Relaxed structures: Ga4Al3P7

One point defect at a time was put into Ga4Al3P7: P-on-Al antisite (site 1 of 2); Al vacancy (site 2 of 2); P vacancy (site 1 of 4). The perfect cell has 28 atoms. Its lattice was held, and the atoms relaxed.

A neutral P-on-Al antisite (site 1 of 2) in Ga4Al3P7 (Imm2), 28-atom cell, relaxed in r2SCAN:
28
Lattice="3.8651 0 -5.4609 -3.8651 0 -5.4609 -1.9325 13.5271 -2.7304" pbc="T T T"
Ga -0.004 5.796 -10.924
P -0.055 0 -9.577
P -0.004 3.867 -9.556
P -0.001 7.72 -9.559
P 0 11.546 -9.547
P -3.865 11.589 -9.549
Al -1.932 0 -8.167
Al -1.932 3.872 -8.189
Ga -1.929 7.724 -8.193
Ga 1.929 7.731 -8.194
Ga -1.934 11.585 -8.189
P -1.933 1.938 -6.819
P 1.932 1.981 -6.817
P -1.932 5.801 -6.822
P 1.932 5.807 -6.829
P -1.929 9.655 -6.825
P 1.928 9.661 -6.826
Ga -3.864 1.939 -5.459
Ga -0.001 1.942 -5.459
Ga 0.003 5.803 -5.463
Al -3.866 9.642 -5.475
Al 0 9.655 -5.459
P 0.058 0 -4.117
P 0.004 3.872 -4.094
P 0 7.727 -4.092
P -1.932 0 -2.731
Al -1.933 3.885 -2.745
Ga -1.931 11.588 -2.728

A neutral P-on-Al antisite (site 1 of 2) in Ga4Al3P7 (Imm2), 28-atom cell, relaxed in PBEsol:
28
Lattice="3.8599 0 -5.447 -3.8599 0 -5.447 -1.93 13.5008 -2.7235" pbc="T T T"
Ga -0.005 1.927 -10.884
Ga -0.006 5.798 -10.901
P -0.073 0 -9.532
P -0.011 3.864 -9.541
P -0.002 7.728 -9.542
P -3.859 11.563 -9.505
P 0.001 11.592 -9.546
Al -1.928 3.864 -8.162
Ga -1.924 7.713 -8.174
Ga 1.924 7.703 -8.177
Ga -1.924 11.577 -8.16
Ga 1.925 11.574 -8.161
Al -1.93 0 -8.116
P -1.929 1.938 -6.782
P 1.93 1.908 -6.822
P -1.928 5.796 -6.802
P 1.928 5.773 -6.819
P -1.918 9.644 -6.813
P 1.919 9.637 -6.817
Ga 0.006 5.788 -5.45
Al -3.861 9.655 -5.475
Ga 0.006 1.924 -5.437
Al 0.002 9.637 -5.438
P 0.07 0 -4.08
P 0.012 3.857 -4.09
P 0.002 7.705 -4.079
P -1.931 0 -2.758
Al -1.931 3.845 -2.752

A neutral P-on-Al antisite (site 1 of 2) in Ga4Al3P7 (Imm2), 28-atom cell, relaxed in r2SCAN+D3(BJ)-ATM:
28
Lattice="3.8514 0 -5.4456 -3.8514 0 -5.4456 -1.9257 13.4763 -2.7228" pbc="T T T"
Ga 0 1.93 -10.888
Ga -0.004 5.776 -10.894
P -0.058 0 -9.547
P -0.006 3.852 -9.531
P -0.001 7.695 -9.534
P -3.851 11.545 -9.519
P 0 11.512 -9.524
Al -1.925 3.857 -8.165
Ga -1.922 7.696 -8.17
Ga 1.921 7.7 -8.172
Ga -1.926 11.544 -8.165
Ga 1.926 11.546 -8.166
Al -1.925 0 -8.139
P -1.926 1.931 -6.797
P 1.926 1.964 -6.801
P -1.925 5.78 -6.803
P 1.925 5.781 -6.811
P -1.92 9.621 -6.807
P 1.92 9.624 -6.808
Al -3.852 9.611 -5.462
Ga 0 1.932 -5.442
Ga 0.004 5.78 -5.448
Al 0.001 9.619 -5.442
P 0.06 0 -4.102
P 0.005 3.856 -4.084
P 0.001 7.697 -4.08
P -1.925 0 -2.725
Al -1.927 3.866 -2.739

A neutral Al vacancy (site 2 of 2) in Ga4Al3P7 (Imm2), 28-atom cell, spin-polarized, relaxed in r2SCAN:
27
Lattice="3.8651 0 -5.4609 -3.8651 0 -5.4609 -1.9325 13.5271 -2.7304" pbc="T T T"
Ga 0.001 1.997 -10.907
Ga -0.004 5.735 -10.899
P 0.013 0.017 -9.575
P 0.011 7.708 -9.567
P -3.868 11.614 -9.585
P 0.003 11.588 -9.571
P -0.024 3.864 -9.494
Al 1.932 3.868 -8.165
Ga -1.933 7.674 -8.209
Ga 1.934 7.717 -8.188
Ga -1.936 11.596 -8.211
P -1.936 9.644 -6.853
P 1.934 1.934 -6.808
P -1.933 1.974 -6.831
P -1.934 5.76 -6.822
P 1.933 5.801 -6.805
P 1.936 9.666 -6.84
Al -3.863 9.646 -5.473
Al -0.002 9.658 -5.48
Ga -0.001 1.995 -5.448
Ga 0.003 5.739 -5.441
P -0.012 0.01 -4.117
P -0.011 7.717 -4.11
P 0.022 3.865 -4.036
Al 1.932 0.051 -2.761
Al -1.931 0.011 -2.73
Ga -1.928 11.607 -2.743

A neutral Al vacancy (site 2 of 2) in Ga4Al3P7 (Imm2), 28-atom cell, spin-polarized, relaxed in PBEsol (doubtful):
27
Lattice="3.8599 0 -5.447 -3.8599 0 -5.447 -1.93 13.5008 -2.7235" pbc="T T T"
P -3.862 11.654 -9.562
P 0.011 0.05 -9.548
P 0.013 7.654 -9.54
P 0.004 11.56 -9.541
P -0.087 3.853 -9.424
Al 1.931 0.021 -8.165
Al -1.931 0.176 -8.175
Al 1.927 3.86 -8.159
Ga -1.93 7.542 -8.168
Ga 1.932 7.692 -8.163
Ga -1.933 11.556 -8.178
P -1.931 2.234 -6.889
P -1.93 5.498 -6.88
P 1.931 1.939 -6.775
P 1.932 5.783 -6.773
P -1.931 9.568 -6.841
P 1.934 9.652 -6.822
Al -3.856 9.607 -5.451
Al -0.002 9.659 -5.454
Ga -3.827 2.02 -5.447
Ga -0.035 2.008 -5.448
Ga -3.832 5.69 -5.438
Ga -0.026 5.706 -5.439
P -0.01 0.022 -4.106
P -0.01 7.686 -4.098
P 0.076 3.854 -3.985
Ga -1.925 11.602 -2.728

A neutral Al vacancy (site 2 of 2) in Ga4Al3P7 (Imm2), 28-atom cell, spin-polarized, relaxed in r2SCAN+D3(BJ)-ATM:
27
Lattice="3.8514 0 -5.4456 -3.8514 0 -5.4456 -1.9257 13.4763 -2.7228" pbc="T T T"
Ga 0.004 1.994 -10.877
Ga -0.001 5.707 -10.87
P -3.855 11.58 -9.56
P 0.013 0.021 -9.548
P -0.039 3.85 -9.455
P 0.012 7.674 -9.541
P 0.004 11.543 -9.544
Al -1.926 0.069 -8.194
Ga -1.926 7.628 -8.184
Ga 1.927 7.687 -8.165
Ga -1.929 11.549 -8.187
Al 1.925 3.853 -8.144
P 1.927 1.927 -6.787
P -1.927 2.006 -6.823
P -1.927 5.701 -6.817
P 1.927 5.779 -6.784
P -1.928 9.598 -6.836
P 1.929 9.631 -6.821
Al -3.848 9.607 -5.458
Al -0.003 9.626 -5.464
Ga -0.004 1.99 -5.433
Ga 0 5.713 -5.427
P -0.012 0.01 -4.106
P -0.011 7.687 -4.1
P 0.035 3.851 -4.014
Al -1.924 0.012 -2.722
Ga -1.921 11.566 -2.734

A neutral P vacancy (site 1 of 4) in Ga4Al3P7 (Imm2), 28-atom cell, relaxed in r2SCAN:
27
Lattice="3.8651 0 -5.4609 -3.8651 0 -5.4609 -1.9325 13.5271 -2.7304" pbc="T T T"
Ga -0.311 2.227 -10.69
P -0.012 11.603 -9.561
P -0.106 0.1 -9.509
P 0.118 7.641 -9.546
P -3.906 11.596 -9.537
Al -1.877 3.674 -8.351
Al 1.875 0.042 -8.2
Ga -1.861 7.668 -8.226
Ga -1.952 11.585 -8.191
Ga 1.9 11.657 -8.153
P -1.771 5.659 -6.963
P 1.788 2.051 -6.915
P 2.123 5.772 -6.754
P -1.903 9.617 -6.849
P 1.964 9.689 -6.796
P -2.164 1.979 -6.728
Ga -0.135 1.938 -5.528
Ga 0.109 5.777 -5.522
Al 0.012 9.655 -5.451
Al -3.817 9.625 -5.446
Ga -3.576 5.57 -5.345
P 0 3.856 -4.16
P -0.057 0.014 -4.116
P 0.057 7.698 -4.116
Al -1.949 4.004 -2.848
Al 1.822 0.038 -2.662
Ga -1.829 7.726 -2.676

A neutral P vacancy (site 1 of 4) in Ga4Al3P7 (Imm2), 28-atom cell, relaxed in PBEsol:
27
Lattice="3.8599 0 -5.447 -3.8599 0 -5.447 -1.93 13.5008 -2.7235" pbc="T T T"
Ga -0.256 2.293 -10.658
P -0.086 0.143 -9.486
P 0.096 7.585 -9.532
P -3.894 11.584 -9.511
P -0.008 11.57 -9.532
Al -1.82 3.671 -8.352
Al 1.889 0.043 -8.165
Ga -1.872 7.645 -8.202
Ga -1.946 11.561 -8.165
Ga 1.904 11.66 -8.128
P 1.815 2.046 -6.864
P -1.783 5.633 -6.945
P 2.078 5.75 -6.757
P -1.906 9.591 -6.832
P 1.954 9.677 -6.786
P -2.14 1.998 -6.712
Ga -0.12 1.937 -5.506
Ga 0.083 5.756 -5.499
Ga -3.623 5.516 -5.378
Al -3.82 9.585 -5.43
Al 0.007 9.639 -5.435
P -0.045 0.014 -4.101
P 0.002 3.844 -4.129
P 0.043 7.679 -4.103
Al -1.979 3.961 -2.846
Al 1.837 0.056 -2.654
Ga -1.849 7.711 -2.678

A neutral P vacancy (site 1 of 4) in Ga4Al3P7 (Imm2), 28-atom cell, relaxed in r2SCAN+D3(BJ)-ATM:
27
Lattice="3.8514 0 -5.4456 -3.8514 0 -5.4456 -1.9257 13.4763 -2.7228" pbc="T T T"
Ga -0.318 2.232 -10.661
P -0.109 0.109 -9.485
P 0.122 7.602 -9.518
P -3.893 11.554 -9.509
P -0.012 11.559 -9.535
Al -1.862 3.659 -8.336
Al 1.867 0.044 -8.178
Ga -1.853 7.635 -8.202
Ga -1.945 11.54 -8.167
Ga 1.892 11.618 -8.129
P 1.775 2.051 -6.901
P -1.76 5.632 -6.943
P -1.895 9.578 -6.83
P 1.958 9.655 -6.776
P -2.165 1.976 -6.708
P 2.126 5.747 -6.731
Ga -0.14 1.931 -5.514
Ga 0.115 5.754 -5.508
Al -3.801 9.583 -5.429
Al 0.013 9.619 -5.435
Ga -3.554 5.528 -5.318
P -0.059 0.014 -4.106
P -0.001 3.841 -4.148
P 0.059 7.668 -4.104
Al -1.957 3.998 -2.853
Al 1.812 0.041 -2.653
Ga -1.818 7.696 -2.664
